Relaxed structures from a DFT study of InP (F-43m) with Te on 3.12% of the P sites (6.1×10²⁰ cm⁻³); periodic array of neutral dopants, at the undoped r2SCAN+rVV10 lattice

They can include metastable forms, forms that only their symmetry keeps from distorting, and reference structures, such as a clean host or a free molecule. Many lattices were held, and may come from another functional.

A doped cell (32 In, 31 P and 1 Te atoms), relaxed in r2SCAN on the undoped crystal's lattice:
64
Lattice="11.7714 0 0 0 11.7714 0 0 0 11.7714" pbc="T T T"
In 2.943 2.943 0.016
In 8.812 2.952 0.016
In 5.887 5.887 0.001
In 11.762 5.903 0.017
In 2.953 8.812 0.016
In 8.826 8.827 0.002
In 5.903 11.762 0.017
In 11.77 11.77 0.017
P 1.471 1.471 1.472
P 7.358 1.471 1.47
P 4.418 4.417 1.471
P 10.297 4.418 1.471
P 1.472 7.358 1.471
P 7.356 7.356 1.472
P 4.418 10.297 1.472
P 10.296 10.296 1.472
In 2.944 -0.001 2.927
In 11.77 2.944 2.927
In 5.904 2.952 2.924
In 2.952 5.903 2.925
In 8.827 5.887 2.941
In 5.887 8.827 2.942
In 11.763 8.812 2.926
In 8.812 11.763 2.926
P 4.45 1.454 4.379
P 10.266 1.49 4.381
P 1.453 4.449 4.38
P 7.358 4.417 4.411
P 4.417 7.357 4.411
P 10.297 7.358 4.41
P 1.49 10.266 4.381
P 7.357 10.297 4.41
In 3.114 3.114 5.715
In 11.603 11.602 5.718
In 5.902 -0.001 5.884
In 8.812 2.943 5.885
In 5.904 5.904 5.876
In 11.77 5.902 5.884
In 2.944 8.812 5.885
In 8.813 8.813 5.876
P 10.266 4.448 7.339
P 4.449 10.265 7.339
Te 1.473 1.473 7.357
P 7.357 1.471 7.358
P 4.45 4.45 7.375
P 1.471 7.357 7.358
P 7.359 7.358 7.356
P 10.266 10.266 7.376
In 8.812 -0.001 8.83
In 5.901 2.944 8.829
In 2.944 5.901 8.829
In 8.811 5.903 8.837
In 5.903 8.811 8.837
In 11.77 8.812 8.831
In 11.602 3.112 8.998
In 3.113 11.602 8.998
P 4.449 1.49 10.335
P 10.266 1.453 10.334
P 1.49 4.449 10.335
P 7.357 4.418 10.303
P 4.418 7.357 10.302
P 10.296 7.357 10.304
P 1.453 10.266 10.334
P 7.357 10.296 10.304
